Relaxed structures: Pt2Si

One point defect at a time was put into Pt2Si: Pt-on-Si antisite; Pt vacancy; Si-on-Pt antisite. The perfect cell has 24 atoms. Its lattice was held, and the atoms relaxed.

A neutral Si-on-Pt antisite in Pt2Si (I4/mmm), 24-atom cell, relaxed in PBEsol (VASP):
{"group": "I-4m2", "cell": {"a": 7.86, "c": 11.887}, "sites": [["Pt", "2a", 0, 0, 0], ["Pt", "2b", 0, 0, 0.5], ["Pt", "2d", 0, 0.5, 0.75], ["Pt", "4e", 0, 0, 0.2502], ["Pt", "4f", 0, 0.5, 0.0001], ["Pt", "8g", 0.2486, 0.2486, 0.5], ["Pt", "8h", 0.2436, 0.2564, 0.25], ["Si", "2c", 0, 0.5, 0.25], ["Si", "8i", 0, 0.2472, 0.1217], ["Si", "8i", 0, 0.25, 0.6267]]}
